Relaxed structures: BaHfP2

One point defect at a time was put into BaHfP2: P vacancy; Ba vacancy. The perfect cell has 28 atoms. Its lattice was held, and the atoms relaxed.

A neutral P vacancy in BaHfP2 (R-3m), 28-atom cell, relaxed in r2SCAN (VASP):
{"group": "R3", "cell": {"a": 10.476, "c": 21.641}, "sites": [["Ba", "3a", 0, 0, 0.5694], ["Ba", "9b", 0.0509, 0.2445, 0.2373], ["Ba", "9b", 0.1474, 0.7181, 0.5717], ["Hf", "3a", 0, 0, 0.0703], ["Hf", "9b", 0.0384, 0.2336, 0.7375], ["Hf", "9b", 0.1183, 0.7189, 0.0763], ["P", "3a", 0, 0, 0.8025], ["P", "9b", 0.0444, 0.231, 0.4655], ["P", "9b", 0.0532, 0.241, 0.0063], ["P", "9b", 0.1405, 0.7116, 0.3395], ["P", "9b", 0.1511, 0.7213, 0.8054]]}

A neutral P vacancy in BaHfP2 (R-3m), 28-atom cell, relaxed in PBEsol (VASP):
{"group": "R3", "cell": {"a": 10.311, "c": 21.442}, "sites": [["Ba", "3a", 0, 0, 0.7159], ["Ba", "9b", 0.0514, 0.8143, 0.3808], ["Ba", "9b", 0.1413, 0.4229, 0.7152], ["Hf", "3a", 0, 0, 0.2155], ["Hf", "9b", 0.0518, 0.786, 0.8762], ["Hf", "9b", 0.1379, 0.4324, 0.2149], ["P", "3a", 0, 0, 0.4826], ["P", "9b", 0.0446, 0.8071, 0.6137], ["P", "9b", 0.0553, 0.8183, 0.1465], ["P", "9b", 0.1454, 0.4252, 0.947], ["P", "9b", 0.1464, 0.4357, 0.4856]]}

A neutral Ba vacancy in BaHfP2 (R-3m), 28-atom cell, relaxed in r2SCAN (VASP):
{"group": "R-3", "cell": {"a": 10.476, "c": 21.641}, "sites": [["Ba", "18f", 0.0584, 0.2533, 0.6663], ["Hf", "3b", 0, 0, 0.5], ["Hf", "18f", 0.046, 0.237, 0.1675], ["P", "6c", 0, 0, 0.2339], ["P", "18f", 0.0455, 0.2332, 0.8951], ["P", "18f", 0.0489, 0.2375, 0.4349]]}

A neutral Ba vacancy in BaHfP2 (R-3m), 28-atom cell, relaxed in PBEsol (VASP):
{"group": "R-3", "cell": {"a": 10.311, "c": 21.442}, "sites": [["Ba", "18f", 0.0582, 0.8052, 0.6664], ["Hf", "3b", 0, 0, 0.5], ["Hf", "18f", 0.0459, 0.808, 0.1679], ["P", "6c", 0, 0, 0.2346], ["P", "18f", 0.0447, 0.8132, 0.8961], ["P", "18f", 0.0488, 0.8114, 0.434]]}
